Relaxed structures: Hf3Ti2Se9Te

A uniaxial stress strained Hf3Ti2Se9Te along [11-20]. Positive strain is tensile. Indices refer to the conventional cell of the ordered crystal (P3m1). The atoms and the rest of the lattice relaxed, so that the only stress is the imposed one.

Hf3Ti2Se9Te (P3m1), relaxed in rev-vdW-DF2 (VASP):
{"group": "P3m1", "cell": {"a": 3.677, "c": 30.854}, "sites": [["Hf", "1a", 0, 0, 0.2017], ["Hf", "1a", 0, 0, 0.4027], ["Hf", "1a", 0, 0, 0.6037], ["Se", "1b", "1/3", "2/3", 0.2537], ["Se", "1b", "1/3", "2/3", 0.4548], ["Se", "1b", "1/3", "2/3", 0.6558], ["Se", "1b", "1/3", "2/3", 0.8478], ["Se", "1c", "2/3", "1/3", 0.1495], ["Se", "1c", "2/3", "1/3", 0.3506], ["Se", "1c", "2/3", "1/3", 0.5516], ["Se", "1c", "2/3", "1/3", 0.7515], ["Se", "1c", "2/3", "1/3", 0.9424], ["Te", "1b", "1/3", "2/3", 0.0471], ["Ti", "1a", 0, 0, 0.7994], ["Ti", "1a", 0, 0, 0.9877]]}

Hf3Ti2Se9Te (P3m1), -1.5% uniaxial strain along [11-20], relaxed in r2SCAN+D3(BJ) (VASP):
{"group": "Cm", "cell": {"a": 6.416, "b": 3.637, "c": 31.068, "beta": 90.31}, "sites": [["Hf", "2a", 0.0001, 0, 0.3962], ["Hf", "2a", 0.0001, 0, 0.7983], ["Hf", "2a", 0.0001, 0, 0.5972], ["Se", "2a", 0.1662, 0.5, 0.1531], ["Se", "2a", 0.1668, 0.5, 0.3452], ["Se", "2a", 0.1669, 0.5, 0.5463], ["Se", "2a", 0.167, 0.5, 0.7473], ["Se", "2a", 0.333, 0, 0.057], ["Se", "2a", 0.3332, 0, 0.4473], ["Se", "2a", 0.3333, 0, 0.6483], ["Se", "2a", 0.3334, 0, 0.2475], ["Se", "2a", 0.3334, 0, 0.8494], ["Te", "2a", 0.1664, 0.5, 0.9541], ["Ti", "2a", 0.0001, 0, 0.0124], ["Ti", "2a", 0.0002, 0, 0.2004]]}

Hf3Ti2Se9Te (P3m1), -3% uniaxial strain along [11-20], relaxed in r2SCAN+D3(BJ) (VASP):
{"group": "Cm", "cell": {"a": 6.435, "b": 3.582, "c": 31.153, "beta": 90.59}, "sites": [["Hf", "2a", 0.0002, 0, 0.3963], ["Hf", "2a", 0.0003, 0, 0.5972], ["Hf", "2a", 0.0004, 0, 0.7981], ["Se", "2a", 0.1661, 0.5, 0.153], ["Se", "2a", 0.1671, 0.5, 0.3452], ["Se", "2a", 0.1674, 0.5, 0.5461], ["Se", "2a", 0.1677, 0.5, 0.747], ["Se", "2a", 0.3322, 0, 0.0572], ["Se", "2a", 0.333, 0, 0.4476], ["Se", "2a", 0.3332, 0, 0.2478], ["Se", "2a", 0.3332, 0, 0.6484], ["Se", "2a", 0.3335, 0, 0.8494], ["Te", "2a", 0.1661, 0.5, 0.9539], ["Ti", "2a", 0.0002, 0, 0.2005], ["Ti", "2a", 0.4995, 0.5, 0.0124]]}

Hf3Ti2Se9Te (P3m1), -3% uniaxial strain along [11-20], relaxed in rev-vdW-DF2 (VASP):
{"group": "Cm", "cell": {"a": 6.405, "b": 3.567, "c": 31.053, "beta": 90.62}, "sites": [["Hf", "2a", 0.0002, 0, 0.5973], ["Hf", "2a", 0.0002, 0, 0.7981], ["Hf", "2a", 0.0003, 0, 0.3964], ["Se", "2a", 0.1662, 0.5, 0.152], ["Se", "2a", 0.1675, 0.5, 0.344], ["Se", "2a", 0.1675, 0.5, 0.5449], ["Se", "2a", 0.1676, 0.5, 0.7458], ["Se", "2a", 0.332, 0, 0.058], ["Se", "2a", 0.3329, 0, 0.6497], ["Se", "2a", 0.333, 0, 0.4489], ["Se", "2a", 0.3331, 0, 0.8507], ["Se", "2a", 0.3334, 0, 0.2488], ["Te", "2a", 0.1653, 0.5, 0.9526], ["Ti", "2a", 0.0011, 0, 0.2006], ["Ti", "2a", 0.4997, 0.5, 0.0122]]}

Hf3Ti2Se9Te (P3m1), -4.5% uniaxial strain along [11-20], relaxed in r2SCAN+D3(BJ) (VASP):
{"group": "Cm", "cell": {"a": 6.453, "b": 3.526, "c": 31.236, "beta": 90.87}, "sites": [["Hf", "2a", 0.0003, 0, 0.3964], ["Hf", "2a", 0.0006, 0, 0.5972], ["Hf", "2a", 0.0007, 0, 0.798], ["Se", "2a", 0.1659, 0.5, 0.1529], ["Se", "2a", 0.1676, 0.5, 0.3451], ["Se", "2a", 0.1681, 0.5, 0.5459], ["Se", "2a", 0.1683, 0.5, 0.7467], ["Se", "2a", 0.3315, 0, 0.0573], ["Se", "2a", 0.3328, 0, 0.4478], ["Se", "2a", 0.3329, 0, 0.2481], ["Se", "2a", 0.3333, 0, 0.6486], ["Se", "2a", 0.3334, 0, 0.8495], ["Te", "2a", 0.1656, 0.5, 0.9537], ["Ti", "2a", 0.4993, 0.5, 0.0123], ["Ti", "2a", 0.4998, 0.5, 0.2006]]}

Hf3Ti2Se9Te (P3m1), -4.5% uniaxial strain along [11-20], relaxed in rev-vdW-DF2 (VASP):
{"group": "Cm", "cell": {"a": 6.423, "b": 3.512, "c": 31.139, "beta": 90.94}, "sites": [["Hf", "2a", 0.0002, 0, 0.7981], ["Hf", "2a", 0.0003, 0, 0.5973], ["Hf", "2a", 0.0007, 0, 0.3965], ["Se", "2a", 0.1664, 0.5, 0.1519], ["Se", "2a", 0.1678, 0.5, 0.7455], ["Se", "2a", 0.1679, 0.5, 0.5447], ["Se", "2a", 0.1681, 0.5, 0.3439], ["Se", "2a", 0.3314, 0, 0.0582], ["Se", "2a", 0.3327, 0, 0.8508], ["Se", "2a", 0.3329, 0, 0.6499], ["Se", "2a", 0.3331, 0, 0.4491], ["Se", "2a", 0.3339, 0, 0.2491], ["Te", "2a", 0.1645, 0.5, 0.9524], ["Ti", "2a", 0.0007, 0, 0.2006], ["Ti", "2a", 0.4995, 0.5, 0.0121]]}

Hf3Ti2Se9Te (P3m1), -4.5% uniaxial strain along [11-20], other dimensions held, relaxed in r2SCAN+D3(BJ) (VASP):
{"group": "Cm", "cell": {"a": 6.396, "b": 3.526, "c": 30.978, "beta": 90.0}, "sites": [["Hf", "2a", 0.0001, 0, 0.7981], ["Hf", "2a", 0.0003, 0, 0.5973], ["Hf", "2a", 0.0004, 0, 0.3964], ["Se", "2a", 0.169, 0.5, 0.1523], ["Se", "2a", 0.1706, 0.5, 0.3445], ["Se", "2a", 0.1707, 0.5, 0.7462], ["Se", "2a", 0.1708, 0.5, 0.5454], ["Se", "2a", 0.3292, 0, 0.0577], ["Se", "2a", 0.3299, 0, 0.4484], ["Se", "2a", 0.33, 0, 0.8501], ["Se", "2a", 0.3301, 0, 0.6493], ["Se", "2a", 0.3304, 0, 0.2486], ["Te", "2a", 0.1689, 0.5, 0.9529], ["Ti", "2a", 0, 0, 0.2006], ["Ti", "2a", 0.4995, 0.5, 0.0121]]}

Hf3Ti2Se9Te (P3m1), -4.5% uniaxial strain along [11-20], other dimensions held, relaxed in rev-vdW-DF2 (VASP):
{"group": "Cm", "cell": {"a": 6.369, "b": 3.512, "c": 30.856, "beta": 90.0}, "sites": [["Hf", "2a", 0.0001, 0, 0.7981], ["Hf", "2a", 0.0003, 0, 0.5973], ["Hf", "2a", 0.0005, 0, 0.3965], ["Se", "2a", 0.1698, 0.5, 0.1514], ["Se", "2a", 0.171, 0.5, 0.745], ["Se", "2a", 0.1711, 0.5, 0.5441], ["Se", "2a", 0.1712, 0.5, 0.3433], ["Se", "2a", 0.3284, 0, 0.0587], ["Se", "2a", 0.3294, 0, 0.8514], ["Se", "2a", 0.3296, 0, 0.6505], ["Se", "2a", 0.3297, 0, 0.4497], ["Se", "2a", 0.3312, 0, 0.2497], ["Te", "2a", 0.1677, 0.5, 0.9517], ["Ti", "2a", 0.0005, 0, 0.2007], ["Ti", "2a", 0.4995, 0.5, 0.012]]}
